Relaxed structures: Lu2FeS4

In Lu2FeS4, one Fe atom in 4 was replaced by Al or Au. All runs used one cell of 28 atoms, in which the atoms and the lattice relaxed.

Al substituting for Fe in Lu2FeS4 (Fd-3m), 1 in 4, spin-polarized, relaxed in PBEsol:
{"group": "P-4m2", "cell": {"a": 7.513, "c": 10.627}, "sites": [["Al", "1a", 0, 0, 0], ["Fe", "1c", 0.5, 0.5, 0.5], ["Fe", "2g", 0, 0.5, 0.2516], ["Lu", "4j", 0, 0.2505, 0.6221], ["Lu", "4k", 0.2557, 0.5, 0.8748], ["S", "4j", 0, 0.2469, 0.375], ["S", "4j", 0, 0.2499, 0.8759], ["S", "4k", 0.2476, 0.5, 0.6273], ["S", "4k", 0.2501, 0.5, 0.1233]]}

Al substituting for Fe in Lu2FeS4 (Fd-3m), 1 in 4, spin-polarized, relaxed in r2SCAN:
{"group": "P-4m2", "cell": {"a": 7.622, "c": 10.771}, "sites": [["Al", "1a", 0, 0, 0], ["Fe", "1c", 0.5, 0.5, 0.5], ["Fe", "2g", 0, 0.5, 0.2523], ["Lu", "4j", 0, 0.2493, 0.6231], ["Lu", "4k", 0.2553, 0.5, 0.8756], ["S", "4j", 0, 0.2436, 0.3774], ["S", "4j", 0, 0.2481, 0.8776], ["S", "4k", 0.2429, 0.5, 0.6304], ["S", "4k", 0.2552, 0.5, 0.1222]]}

Al substituting for Fe in Lu2FeS4 (Fd-3m), 1 in 4, spin-polarized, relaxed in HSE06:
{"group": "P-4m2", "cell": {"a": 7.665, "c": 10.823}, "sites": [["Al", "1a", 0, 0, 0], ["Fe", "1c", 0.5, 0.5, 0.5], ["Fe", "2g", 0, 0.5, 0.2527], ["Lu", "4j", 0, 0.2504, 0.6255], ["Lu", "4k", 0.2528, 0.5, 0.877], ["S", "4j", 0, 0.2425, 0.3785], ["S", "4j", 0, 0.2491, 0.8779], ["S", "4k", 0.2435, 0.5, 0.6308], ["S", "4k", 0.2562, 0.5, 0.1232]]}

Au substituting for Fe in Lu2FeS4 (Fd-3m), 1 in 4, spin-polarized, relaxed in PBEsol:
{"group": "P-4m2", "cell": {"a": 7.546, "c": 10.695}, "sites": [["Au", "1a", 0, 0, 0], ["Fe", "1c", 0.5, 0.5, 0.5], ["Fe", "2g", 0, 0.5, 0.2479], ["Lu", "4j", 0, 0.2513, 0.6244], ["Lu", "4k", 0.2476, 0.5, 0.8731], ["S", "4j", 0, 0.2485, 0.3748], ["S", "4j", 0, 0.2622, 0.8652], ["S", "4k", 0.2503, 0.5, 0.1233], ["S", "4k", 0.2506, 0.5, 0.6229]]}

Au substituting for Fe in Lu2FeS4 (Fd-3m), 1 in 4, spin-polarized, relaxed in r2SCAN:
{"group": "P-4m2", "cell": {"a": 7.664, "c": 10.79}, "sites": [["Au", "1a", 0, 0, 0], ["Fe", "1c", 0.5, 0.5, 0.5], ["Fe", "2g", 0, 0.5, 0.2462], ["Lu", "4j", 0, 0.2505, 0.6249], ["Lu", "4k", 0.2465, 0.5, 0.8734], ["S", "4j", 0, 0.2452, 0.3754], ["S", "4j", 0, 0.2649, 0.8652], ["S", "4k", 0.2474, 0.5, 0.6228], ["S", "4k", 0.255, 0.5, 0.1234]]}

Au substituting for Fe in Lu2FeS4 (Fd-3m), 1 in 4, spin-polarized, relaxed in HSE06:
{"group": "P-4m2", "cell": {"a": 7.706, "c": 10.889}, "sites": [["Au", "1a", 0, 0, 0], ["Fe", "1c", 0.5, 0.5, 0.5], ["Fe", "2g", 0, 0.5, 0.2439], ["Lu", "4j", 0, 0.2466, 0.6245], ["Lu", "4k", 0.2471, 0.5, 0.8752], ["S", "4j", 0, 0.243, 0.3781], ["S", "4j", 0, 0.2655, 0.8632], ["S", "4k", 0.2516, 0.5, 0.6214], ["S", "4k", 0.2588, 0.5, 0.1215]]}
